Relaxed structures: Ta3B2

One point defect at a time was put into Ta3B2: B vacancy; Ta vacancy (12-fold site); C interstitial. The perfect cell has 30 atoms. Its lattice was held, and the atoms relaxed.

Ta3B2 (P4/mbm), relaxed in PBE (Quantum ESPRESSO):
{"group": "P4/mbm", "cell": {"a": 6.202, "c": 3.298}, "sites": [["B", "4g", 0.1082, 0.3918, 0], ["Ta", "2a", 0, 0, 0], ["Ta", "4h", 0.1771, 0.6771, 0.5]]}

A neutral B vacancy in Ta3B2 (P4/mbm), 30-atom cell, relaxed in PBE (Quantum ESPRESSO):
{"group": "Amm2", "cell": {"a": 9.893, "b": 8.772, "c": 8.772}, "sites": [["B", "2a", 0, 0, 0.8799], ["B", "4c", 0.3294, 0, 0.1083], ["B", "4c", 0.3339, 0, 0.8918], ["B", "4d", 0, 0.1086, 0.5], ["B", "8f", 0.3337, 0.1088, 0.5014], ["Ta", "2b", 0.5, 0, 0.324], ["Ta", "2b", 0.5, 0, 0.6782], ["Ta", "4c", 0.1654, 0, 0.6763], ["Ta", "4c", 0.171, 0, 0.3294], ["Ta", "4d", 0, 0.2454, 0.2487], ["Ta", "4e", 0.5, 0.1766, 0.0003], ["Ta", "8f", 0.1665, 0.1785, 0.9975], ["Ta", "8f", 0.3327, 0.2498, 0.2511]]}

A neutral Ta vacancy (12-fold site) in Ta3B2 (P4/mbm), 30-atom cell, relaxed in PBE (Quantum ESPRESSO):
{"group": "P4/m", "cell": {"a": 6.202, "c": 9.893}, "sites": [["B", "4j", 0.1085, 0.4007, 0], ["B", "8l", 0.109, 0.3944, 0.3306], ["Ta", "1c", 0.5, 0.5, 0], ["Ta", "2g", 0, 0, 0.3366], ["Ta", "2h", 0.5, 0.5, 0.3289], ["Ta", "4k", 0.1784, 0.6761, 0.5], ["Ta", "8l", 0.1739, 0.6853, 0.1624]]}

A neutral C interstitial in Ta3B2 (P4/mbm), 30-atom cell, relaxed in PBE (Quantum ESPRESSO):
{"group": "P4/m", "cell": {"a": 6.202, "c": 9.893}, "sites": [["B", "4k", 0.1097, 0.3923, 0.5], ["B", "8l", 0.1046, 0.3888, 0.171], ["C", "1c", 0.5, 0.5, 0], ["Ta", "1b", 0, 0, 0.5], ["Ta", "1d", 0.5, 0.5, 0.5], ["Ta", "2g", 0, 0, 0.1646], ["Ta", "2h", 0.5, 0.5, 0.1961], ["Ta", "4j", 0.1798, 0.6714, 0], ["Ta", "8l", 0.1712, 0.6799, 0.3361]]}
